Relaxed structures: FeCo3Ni3Ge

In FeCo3Ni3Ge, every Co atom was replaced by Zn or Ir. Each began in the structure of FeCo3Ni3Ge, and the atoms and the lattice relaxed within its symmetry.

FeZn3Ni3Ge (P4mm), held on the lattice of FeCo3Ni3Ge, spin-polarized, relaxed in PBEsol:
{"group": "P4mm", "cell": {"a": 3.516, "c": 6.953}, "sites": [["Fe", "1a", 0, 0, 0.4882], ["Ge", "1a", 0, 0, 0.0259], ["Ni", "1b", 0.5, 0.5, 0.0021], ["Ni", "2c", 0, 0.5, 0.2511], ["Zn", "1b", 0.5, 0.5, 0.487], ["Zn", "2c", 0, 0.5, 0.7473]]}
